Computed properties of In2Sb2SeSTe4 (P2/m)

This crystal was modelled from BiSbSeTe2 (P2/m; itself made from Sb2SeTe2 by substitution) by replacing 50% of the Se by S in an ordered pattern, then replacing Bi by In.

Our DFT code relaxed the cell in r2SCAN+D3(BJ), with our DFT code's soft PAW datasets, plane waves to 500 eV, Gaussian smearing of 0.1 eV. A copy was also relaxed with the hybrid HSE06+D3(BJ) (our DFT code) and rVV10 (our DFT code).

Computing times, on virtual CPUs of a shared AMD EPYC server
Method | k-points | One run
r2SCAN+D3(BJ) (our DFT code) | 4×7×3 | 52 s on 1 CPU
r2SCAN+D3(BJ) (VASP) | 4×7×3 | not given
rVV10 (our DFT code) | 4×7×3 | 48 s on 1 CPU
r2SCAN+D4 (VASP) | 4×7×3 | not given
MGGAC (VASP) | 4×7×3 | not given
HSE06+D3(BJ) (our DFT code) | 4×7×3 | 54 s on 4 CPUs
One run is the wall time to compute the 10-atom cell from scratch, at fixed geometry with those k-points, plus any analysis of its bands, orbitals and charges, which differs between methods.

The formation energy's elemental references include the S8 molecule. HSE06+D3(BJ) (our DFT code): In tests on layered crystals, this functional made a layer's own lattice about 1% too small, and put the layers about 3% too close. HSE06+D3(BJ) tends to make a metal's bands too wide and its moments too large, so a GGA is often nearer to measurement. The density of states is a broadened average over interpolated bands, and can be 20% or more from the value at the Fermi level itself.

Property | Method and value
Formation energy (eV/atom) | r2SCAN+D3(BJ) gives −0.325, HSE06+D3(BJ) gives −0.306, rVV10 gives −0.248
Volume per atom (Å³) | r2SCAN+D3(BJ) gives 29.46, HSE06+D3(BJ) gives 27.42, rVV10 gives 30.63
Bulk modulus (GPa) | HSE06+D3(BJ) gives 45, rVV10 gives 36
Density of states at E_F (states/eV per atom) | r2SCAN+D3(BJ) gives 0.32, HSE06+D3(BJ) gives 0.21, rVV10 gives 0.35

It has no band gap in r2SCAN+D3(BJ). It has none in HSE06+D3(BJ) either.

At 0 K, r2SCAN+D3(BJ) finds it unstable, with imaginary vibration at the zone centre (down to 34i cm⁻¹), though local-orbital LDA in the program CP2K finds no imaginary vibration at the zone centre.

The crystal is monoclinic (P2/m). Its primitive cell in fractional coordinates:
a, b, c = 7.184, 4.138, 10.193 Å; α, β, γ = 90°, 103.54°, 90°
S 0.5 0 0.5
Se 0 0.5 0.5
Sb 0.6017 0.5 0.325
Sb 0.3983 0.5 0.675
Te 0.2801 0 0.8414
Te 0.7199 0 0.1586
Te 0.7828 0.5 0.8395
Te 0.2172 0.5 0.1605
In 0.1148 0 0.327
In 0.8852 0 0.673